PbCGe2Si6 (Cm)

PbCGe2Si6 was modelled from SnGeSi3 (Imm2; itself made from Si by substitution) by replacing Sn by C, then replacing 50% of the C by Pb in an ordered pattern.

The geometry is from r2SCAN (VASP, 520 eV cutoff) under symmetry constraints. Values from the machine-learned potential PET-MAD-S 1.6 and SOGGA (VASP) follow a separate relaxation.

Computing times, on virtual CPUs of a shared Intel Xeon server
Method | k-points | One run
r2SCAN (VASP) | 8×8×8 | not given
r2SCAN (GPAW) | 8×8×8 | 15 min on 8 CPUs
SOGGA (VASP) | 8×8×8 | not given
LAK (VASP) | 8×8×8 | not given
HSE06 (VASP) | 8×8×8 | not given
PET-MAD-S 1.6 | n/a | under 1 s on 1 CPU
One run is the wall time to compute the 10-atom cell from scratch, at fixed geometry with those k-points, plus any analysis of its bands, orbitals and charges, which differs between methods. HSE06 (VASP) takes its exact exchange from every second k-point along each axis.

The formation energy's elemental references include diamond-cubic C. SOGGA is a GGA for solids, which keeps the gradient expansion to second order.

The crystal is monoclinic (Cm). Its primitive cell in extended XYZ format, in Å:
10
Lattice="-3.7849 0 0 0 0.005 -5.3575 1.8925 -9.6625 -2.6698" pbc="T T T"
Si -1.892 -4.062 -1.246
Si 0 -9.122 -4.005
Si 0 -6.139 -3.919
Si 0 -1.9 -3.64
Si -1.892 -7.757 -7.107
Si -1.892 -9.41 -5.387
Ge -1.892 -6.071 -5.361
Ge 0 -4.075 -2.65
Pb -1.892 -1.747 -5.397
C 0 -7.669 -2.754

At 0 K, PET-MAD-S 1.6 finds no imaginary vibration in a supercell of 80 atoms. In r2SCAN it is unstable against its elements.

Property | r2SCAN | PET-MAD-S 1.6 | SOGGA
Formation energy (eV/atom) | 0.264 | 0.281 | 0.250
Volume per atom (Å³) | 19.60 | 19.67 | 19.14
Bulk modulus (GPa) | n/a | 81 | n/a

It has no band gap in r2SCAN. It has none in HSE06 either.